Relaxed structures: NbMo

In NbMo, every Nb atom was replaced by Ti, Ta or W. Each began in the structure of NbMo, and the atoms and the lattice relaxed within its symmetry.

TiMo (R-3m), unstable to distortion according to a learned potential, relaxed in PBEsol (VASP):
{"group": "R-3m", "cell": {"a": 2.996, "c": 12.107}, "sites": [["Mo", "3b", 0, 0, 0.5], ["Ti", "3a", 0, 0, 0]]}
